Crystal record: Mn5Ga3Pb2 (Cmcm)

The starting structure is that of Ni5Ga3Sn2 (Cmcm), with Ni replaced by Mn, and Sn replaced by Pb.

Method
VASP relaxed the atoms and the lattice in PBE, with PBE PAW potentials (Mn_pv, Ga_d, Pb_d), a 520 eV cutoff, Gaussian smearing of 0.1 eV and 6×6×2 k-points along the computed cell's own vectors. The spins are collinear and spin–orbit coupling is left out, so no moment has an orbital part. An atom's moment is the part within a sphere round it, so the atoms' moments needn't add up to the cell's. In a test, such moments on V to Ni lay typically 0.2 to 0.4 μB from measured ordered moments. In a test, a search of spin orders like the one below ended with antiparallel spins for three in four known antiferromagnets, and with parallel ones for seven in eight ferromagnets.

Computing times, on virtual CPUs of a shared Intel Xeon server
Method | k-points | Work | Runs | Total CPU time
PBE (VASP) | 6×6×2 | 1 cell of 20 atoms, relaxed | 7 | 11 h
A total includes any relaxation, mostly from another method's geometry, and further runs for band edges, spin states, other properties or references, whose cells and meshes can differ.

The PBE formation energy is against the pure elements, each relaxed by the same method, and has no fitted corrections. In a test on known compounds, such values lay typically 0.05 eV per atom from measured enthalpies, and over 0.18 in one case of ten.

Structure
The crystal is orthorhombic, Cmcm (No. 63), with a = 4.455 Å, b = 12.990 Å, c = 11.745 Å. These and the sites are of the conventional cell, and the computed one has 20 atoms.

Element | Site | Position | Spin moment in PBE (μB)
Mn | 8f | 0, 0.3412, 0.1244 | 2.96
Mn | 8f | 0, 0.0155, 0.6168 | 2.80
Mn | 4c | 0, 0.1661, 1/4 | 2.66
Ga | 8f | 0, 0.1692, 0.0253 | −0.12
Ga | 4b | 0, 1/2, 0 | −0.10
Pb | 4c | 0, 0.2069, 3/4 | −0.12
Pb | 4c | 0, 0.5398, 1/4 | −0.11

Results
Net spin moment of the 20-atom cell: PBE gives 27.71 μB
Formation energy: PBE gives 0.211 eV/atom
Volume: PBE gives 16.99 Å³ per atom

In PBE the state given has parallel spins, and no gap or one of under 0.1 eV. Its spins started with sizes of 4 μB on Mn. The crystal was first relaxed from a start with parallel spins, and two other patterns of signs were then tried at that geometry. The first state is the one given. The nearest other had antiparallel spins that cancel, and lay 12 meV per atom of Mn above it. An order that wasn't tried may lie lower. The relaxation kept the symmetry of the atoms and their starting spins. Any distortions of under 0.02 Å were then averaged out.

As the formation energy is positive, the crystal is unstable against its elements in this method.